Crystal record: Mo2RhCu (P4mm)

This crystal was modelled from Mo2RuCu (P4mm; itself made from TiCu by substitution) by replacing Ru by Rh.

r2SCAN: meta-GGA DFT (our DFT code), gave the structure
PET-OMat-S: machine-learned potential, relaxed for itself

Computing times, on virtual CPUs of a shared Intel Xeon (Granite Rapids) server
Method | k-points | One run
r2SCAN (our DFT code) | 11×11×7 | 66 s on 1 CPU
r2SCAN (VASP) | 11×11×7 | not given
PET-OMat-S | n/a | under 1 s on 1 CPU
One run is the wall time to compute the 4-atom cell from scratch, at fixed geometry with those k-points, plus any analysis of its bands, orbitals and charges, which differs between methods.

A machine-learned potential finds that this structure, once disturbed, distorts and gains at least 23 meV per atom. The density of states is a broadened average over interpolated bands, and can be 20% or more from the value at the Fermi level itself. The Fermi velocity is from interpolated bands, which at times puts it 10 to 20% too low.

The crystal is tetragonal (P4mm). Its primitive cell in extended XYZ format, in Å:
4
Lattice="3.1827 0 0 0 3.1827 0 0 0 5.6333" pbc="T T T"
Cu 1.591 1.591 0.683
Mo 0 0 2.063
Mo 1.591 1.591 3.482
Rh 0 0 5.039

Property | Method and value
Formation energy (eV/atom) | r2SCAN gives 0.126, PET-OMat-S gives 0.109
Volume per atom (Å³) | r2SCAN gives 14.27, PET-OMat-S gives 14.50
Density of states at E_F (states/eV per atom) | r2SCAN gives 1.17
Mean Fermi velocity (10⁵ m/s) | r2SCAN gives 2.4

It has no band gap in r2SCAN, and the states at the Fermi level are mainly Mo d and Rh d.

At 0 K, PBEsol in our DFT code finds it unstable, with imaginary vibration at the zone centre (down to 46i cm⁻¹). In r2SCAN it is unstable against its elements.